Relaxed structures: V4C3

In V4C3, every V atom was replaced by Mo or W. Each began in the structure of V4C3, and the atoms and the lattice relaxed within its symmetry.

V4C3 (R-3m), relaxed in r2SCAN (our DFT code):
{"group": "R-3m", "cell": {"a": 2.908, "c": 27.855}, "sites": [["C", "3a", 0, 0, 0], ["C", "6c", 0, 0, 0.4214], ["V", "6c", 0, 0, 0.1264], ["V", "6c", 0, 0, 0.2892]]}

V4C3 (R-3m), relaxed in PBEsol (our DFT code):
{"group": "R-3m", "cell": {"a": 2.889, "c": 27.688}, "sites": [["C", "3a", 0, 0, 0], ["C", "6c", 0, 0, 0.4212], ["V", "6c", 0, 0, 0.1265], ["V", "6c", 0, 0, 0.2891]]}

V4C3 (R-3m), relaxed in vdW-DF-cx (VASP):
{"group": "R-3m", "cell": {"a": 2.902, "c": 27.777}, "sites": [["C", "3a", 0, 0, 0], ["C", "6c", 0, 0, 0.4214], ["V", "6c", 0, 0, 0.1268], ["V", "6c", 0, 0, 0.289]]}

V4C3 (R-3m), relaxed in OFR2 (VASP):
{"group": "R-3m", "cell": {"a": 2.905, "c": 27.808}, "sites": [["C", "3a", 0, 0, 0], ["C", "6c", 0, 0, 0.4214], ["V", "6c", 0, 0, 0.1268], ["V", "6c", 0, 0, 0.2891]]}

V4C3 (R-3m), relaxed in r2SCAN+SOC (our DFT code):
{"group": "R-3m", "cell": {"a": 2.907, "c": 27.871}, "sites": [["C", "3a", 0, 0, 0], ["C", "6c", 0, 0, 0.4214], ["V", "6c", 0, 0, 0.1264], ["V", "6c", 0, 0, 0.2891]]}

V4C3 (R-3m), relaxed in HSE06 (our DFT code):
{"group": "R-3m", "cell": {"a": 2.883, "c": 27.641}, "sites": [["C", "3a", 0, 0, 0], ["C", "6c", 0, 0, 0.4214], ["V", "6c", 0, 0, 0.1264], ["V", "6c", 0, 0, 0.2892]]}

V4C3 (R-3m), relaxed in HSE12+SOC (our DFT code):
{"group": "R-3m", "cell": {"a": 2.875, "c": 27.577}, "sites": [["C", "3a", 0, 0, 0], ["C", "6c", 0, 0, 0.4215], ["V", "6c", 0, 0, 0.1265], ["V", "6c", 0, 0, 0.2892]]}

Mo4C3 (R-3m), relaxed in r2SCAN (our DFT code):
{"group": "R-3m", "cell": {"a": 3.096, "c": 28.913}, "sites": [["C", "3a", 0, 0, 0], ["C", "6c", 0, 0, 0.4226], ["Mo", "6c", 0, 0, 0.1241], ["Mo", "6c", 0, 0, 0.2878]]}

Mo4C3 (R-3m), relaxed in PBEsol (our DFT code):
{"group": "R-3m", "cell": {"a": 3.072, "c": 28.757}, "sites": [["C", "3a", 0, 0, 0], ["C", "6c", 0, 0, 0.4224], ["Mo", "6c", 0, 0, 0.1245], ["Mo", "6c", 0, 0, 0.2879]]}

Mo4C3 (R-3m), relaxed in vdW-DF-cx (VASP):
{"group": "R-3m", "cell": {"a": 3.078, "c": 28.814}, "sites": [["C", "3a", 0, 0, 0], ["C", "6c", 0, 0, 0.4224], ["Mo", "6c", 0, 0, 0.1248], ["Mo", "6c", 0, 0, 0.2879]]}

Mo4C3 (R-3m), relaxed in OFR2 (VASP):
{"group": "R-3m", "cell": {"a": 3.091, "c": 28.851}, "sites": [["C", "3a", 0, 0, 0], ["C", "6c", 0, 0, 0.4226], ["Mo", "6c", 0, 0, 0.1247], ["Mo", "6c", 0, 0, 0.2877]]}

Mo4C3 (R-3m), relaxed in r2SCAN+SOC (our DFT code):
{"group": "R-3m", "cell": {"a": 3.095, "c": 28.909}, "sites": [["C", "3a", 0, 0, 0], ["C", "6c", 0, 0, 0.4226], ["Mo", "6c", 0, 0, 0.1242], ["Mo", "6c", 0, 0, 0.2878]]}

Mo4C3 (R-3m), relaxed in HSE06 (our DFT code):
{"group": "R-3m", "cell": {"a": 3.076, "c": 28.724}, "sites": [["C", "3a", 0, 0, 0], ["C", "6c", 0, 0, 0.4225], ["Mo", "6c", 0, 0, 0.1236], ["Mo", "6c", 0, 0, 0.2877]]}

Mo4C3 (R-3m), relaxed in HSE12+SOC (our DFT code):
{"group": "R-3m", "cell": {"a": 3.071, "c": 28.687}, "sites": [["C", "3a", 0, 0, 0], ["C", "6c", 0, 0, 0.4225], ["Mo", "6c", 0, 0, 0.1235], ["Mo", "6c", 0, 0, 0.2876]]}

W4C3 (R-3m), relaxed in r2SCAN (our DFT code):
{"group": "R-3m", "cell": {"a": 3.071, "c": 29.142}, "sites": [["C", "3a", 0, 0, 0], ["C", "6c", 0, 0, 0.4218], ["W", "6c", 0, 0, 0.1268], ["W", "6c", 0, 0, 0.2883]]}

W4C3 (R-3m), relaxed in PBEsol (our DFT code):
{"group": "R-3m", "cell": {"a": 3.054, "c": 29.082}, "sites": [["C", "3a", 0, 0, 0], ["C", "6c", 0, 0, 0.4216], ["W", "6c", 0, 0, 0.1268], ["W", "6c", 0, 0, 0.2887]]}

W4C3 (R-3m), relaxed in vdW-DF-cx (VASP):
{"group": "R-3m", "cell": {"a": 3.063, "c": 29.169}, "sites": [["C", "3a", 0, 0, 0], ["C", "6c", 0, 0, 0.4217], ["W", "6c", 0, 0, 0.1272], ["W", "6c", 0, 0, 0.2886]]}

W4C3 (R-3m), relaxed in OFR2 (VASP):
{"group": "R-3m", "cell": {"a": 3.069, "c": 29.157}, "sites": [["C", "3a", 0, 0, 0], ["C", "6c", 0, 0, 0.4219], ["W", "6c", 0, 0, 0.1272], ["W", "6c", 0, 0, 0.2883]]}

W4C3 (R-3m), relaxed in r2SCAN+SOC (our DFT code):
{"group": "R-3m", "cell": {"a": 3.07, "c": 29.133}, "sites": [["C", "3a", 0, 0, 0], ["C", "6c", 0, 0, 0.4218], ["W", "6c", 0, 0, 0.1268], ["W", "6c", 0, 0, 0.2882]]}

W4C3 (R-3m), relaxed in HSE06 (our DFT code):
{"group": "R-3m", "cell": {"a": 3.058, "c": 29.069}, "sites": [["C", "3a", 0, 0, 0], ["C", "6c", 0, 0, 0.422], ["W", "6c", 0, 0, 0.1264], ["W", "6c", 0, 0, 0.2879]]}

W4C3 (R-3m), relaxed in HSE12+SOC (our DFT code):
{"group": "R-3m", "cell": {"a": 3.075, "c": 28.771}, "sites": [["C", "3a", 0, 0, 0], ["C", "6c", 0, 0, 0.4222], ["W", "6c", 0, 0, 0.1255], ["W", "6c", 0, 0, 0.287]]}

W4C3 (R-3m), held on the lattice of V4C3, relaxed in r2SCAN (our DFT code):
{"group": "R-3m", "cell": {"a": 2.908, "c": 27.854}, "sites": [["C", "3a", 0, 0, 0], ["C", "6c", 0, 0, 0.4217], ["W", "6c", 0, 0, 0.1284], ["W", "6c", 0, 0, 0.2891]]}

W4C3 (R-3m), held on the lattice of V4C3, relaxed in PBEsol (our DFT code):
{"group": "R-3m", "cell": {"a": 2.889, "c": 27.687}, "sites": [["C", "3a", 0, 0, 0], ["C", "6c", 0, 0, 0.4217], ["W", "6c", 0, 0, 0.1285], ["W", "6c", 0, 0, 0.2892]]}

W4C3 (R-3m), held on the lattice of V4C3, relaxed in vdW-DF-cx (VASP):
{"group": "R-3m", "cell": {"a": 2.902, "c": 27.777}, "sites": [["C", "3a", 0, 0, 0], ["C", "6c", 0, 0, 0.4217], ["W", "6c", 0, 0, 0.1289], ["W", "6c", 0, 0, 0.2892]]}

W4C3 (R-3m), held on the lattice of V4C3, relaxed in OFR2 (VASP):
{"group": "R-3m", "cell": {"a": 2.905, "c": 27.809}, "sites": [["C", "3a", 0, 0, 0], ["C", "6c", 0, 0, 0.4218], ["W", "6c", 0, 0, 0.1288], ["W", "6c", 0, 0, 0.2891]]}

W4C3 (R-3m), held on the lattice of V4C3, relaxed in r2SCAN+SOC (our DFT code):
{"group": "R-3m", "cell": {"a": 2.907, "c": 27.871}, "sites": [["C", "3a", 0, 0, 0], ["C", "6c", 0, 0, 0.4217], ["W", "6c", 0, 0, 0.1285], ["W", "6c", 0, 0, 0.2891]]}

W4C3 (R-3m), held on the lattice of V4C3, relaxed in HSE06 (our DFT code):
{"group": "R-3m", "cell": {"a": 2.883, "c": 27.638}, "sites": [["C", "3a", 0, 0, 0], ["C", "6c", 0, 0, 0.4217], ["W", "6c", 0, 0, 0.1285], ["W", "6c", 0, 0, 0.2891]]}

W4C3 (R-3m), held on the lattice of V4C3, relaxed in HSE12+SOC (our DFT code):
{"group": "R-3m", "cell": {"a": 2.876, "c": 27.573}, "sites": [["C", "3a", 0, 0, 0], ["C", "6c", 0, 0, 0.4217], ["W", "6c", 0, 0, 0.1284], ["W", "6c", 0, 0, 0.289]]}
